Relaxed structures: Cs2TlMnCl6

Films of Cs2TlMnCl6 with (110) faces were cut to different thicknesses. Each has the bulk's composition, and bare surfaces. Indices refer to the conventional cell of the ordered crystal (Fm-3m). The in-plane lattice was held at the bulk's, and all atoms relaxed.

Cs2TlMnCl6 (Fm-3m), spin-polarized, relaxed in r2SCAN:
{"group": "Fm-3m", "cell": {"a": 10.693}, "sites": [["Cl", "24e", 0, 0, 0.2736], ["Cs", "8c", 0.25, 0.25, 0.25], ["Mn", "4b", 0, 0, 0.5], ["Tl", "4a", 0, 0, 0]]}

The (110) surface of Cs2TlMnCl6 (Fm-3m), 7.5 Å film, spin-polarized, relaxed in r2SCAN:
20
Lattice="7.5608 0 0 0 10.6925 0 0 0 20.0909" pbc="T T F"
Cl 1.933 0 6.795
Cl 5.628 0 6.795
Tl 3.78 5.346 7.755
Mn 3.78 0 8.182
Cl 3.78 2.275 8.304
Cl 3.78 8.418 8.304
Cs 0 2.372 8.404
Cs 0 8.321 8.404
Cl 1.743 5.346 9.756
Cl 5.817 5.346 9.756
Cl 2.037 0 10.335
Cl 5.524 0 10.335
Cs 3.78 2.975 11.687
Cs 3.78 7.718 11.687
Cl 0 3.072 11.786
Cl 0 7.621 11.786
Mn 0 5.346 11.909
Tl 0 0 12.336
Cl 1.848 5.346 13.296
Cl 5.713 5.346 13.296

The (110) surface of Cs2TlMnCl6 (Fm-3m), 11.2 Å film, spin-polarized, relaxed in r2SCAN:
30
Lattice="7.5608 0 0 0 10.6925 0 0 0 23.8242" pbc="T T F"
Cl 2.115 0 6.637
Cl 5.446 0 6.637
Tl 3.78 5.346 7.98
Mn 3.78 0 8.172
Cl 3.78 2.453 8.28
Cl 3.78 8.24 8.28
Cs 0 2.444 8.351
Cs 0 8.249 8.351
Cl 2.155 0 9.9
Cl 5.406 0 9.9
Cl 1.757 5.346 10.069
Cl 5.804 5.346 10.069
Tl 0 0 11.912
Cs 3.78 2.816 11.912
Cl 0 2.927 11.912
Mn 0 5.346 11.912
Cl 0 7.766 11.912
Cs 3.78 7.877 11.912
Cl 1.757 5.346 13.756
Cl 5.804 5.346 13.756
Cl 2.155 0 13.924
Cl 5.406 0 13.924
Cs 0 2.444 15.473
Cl 3.78 2.453 15.544
Cs 0 8.249 15.473
Cl 3.78 8.24 15.544
Mn 3.78 0 15.652
Tl 3.78 5.346 15.844
Cl 2.115 0 17.188
Cl 5.446 0 17.188

The (110) surface of Cs2TlMnCl6 (Fm-3m), 14.9 Å film, spin-polarized, relaxed in r2SCAN:
40
Lattice="7.5608 0 0 0 10.6925 0 0 0 27.5575" pbc="T T F"
Cl 2.12 0 6.637
Cl 5.441 0 6.637
Tl 3.78 5.346 7.873
Mn 3.78 0 8.186
Cs 0 2.409 8.3
Cl 3.78 2.447 8.275
Cl 3.78 8.246 8.275
Cs 0 8.284 8.3
Cl 2.148 0 9.906
Cl 5.413 0 9.906
Cl 1.735 5.346 9.922
Cl 5.825 5.346 9.922
Mn 0 5.346 11.727
Cl 0 2.93 11.783
Cl 0 7.763 11.783
Cs 3.78 2.714 11.886
Cs 3.78 7.978 11.886
Tl 0 0 12.053
Cl 1.741 5.346 13.477
Cl 5.82 5.346 13.477
Cl 2.04 0 14.081
Cl 5.521 0 14.081
Tl 3.78 5.346 15.505
Cs 0 2.632 15.671
Cs 0 8.061 15.671
Mn 3.78 0 15.831
Cl 3.78 2.417 15.775
Cl 3.78 8.276 15.775
Cl 2.045 0 17.636
Cl 5.516 0 17.636
Cl 1.632 5.346 17.651
Cl 5.928 5.346 17.651
Cl 0 2.9 19.283
Cs 3.78 2.938 19.258
Cl 0 7.793 19.283
Cs 3.78 7.755 19.258
Mn 0 5.346 19.371
Tl 0 0 19.684
Cl 1.66 5.346 20.921
Cl 5.9 5.346 20.921
